Relaxed structures: In3GaS4

In In3GaS4, every S atom was replaced by P or Se. Each began in the structure of In3GaS4, and the atoms and the lattice relaxed within its symmetry.

In3GaP4 (I-42m), unstable to distortion according to a learned potential, relaxed in r2SCAN (VASP):
{"group": "I-42m", "cell": {"a": 6.845, "c": 6.845}, "sites": [["Ga", "2a", 0, 0, 0], ["In", "2b", 0, 0, 0.5], ["In", "4c", 0, 0.5, 0], ["P", "8i", 0.1983, 0.1983, 0.1982]]}

In3GaP4 (started in I-42m), unstable to distortion according to a learned potential, relaxed in PBEsol (VASP):
{"group": "I-43m", "cell": {"a": 6.762}, "sites": [["Ga", "2a", 0, 0, 0], ["In", "6b", 0, 0, 0.5], ["P", "8c", 0.2027, 0.2027, 0.2027]]}

In3GaSe4 (I-42m), held on the lattice of In3GaS4, relaxed in r2SCAN (VASP):
{"group": "I-42m", "cell": {"a": 7.858, "c": 6.361}, "sites": [["Ga", "2a", 0, 0, 0], ["In", "2b", 0, 0, 0.5], ["In", "4c", 0, 0.5, 0], ["Se", "8i", 0.1736, 0.1736, 0.2298]]}

In3GaSe4 (I-42m), held on the lattice of In3GaS4, relaxed in PBEsol (VASP):
{"group": "I-42m", "cell": {"a": 7.672, "c": 6.316}, "sites": [["Ga", "2a", 0, 0, 0], ["In", "2b", 0, 0, 0.5], ["In", "4c", 0, 0.5, 0], ["Se", "8i", 0.1795, 0.1795, 0.2304]]}
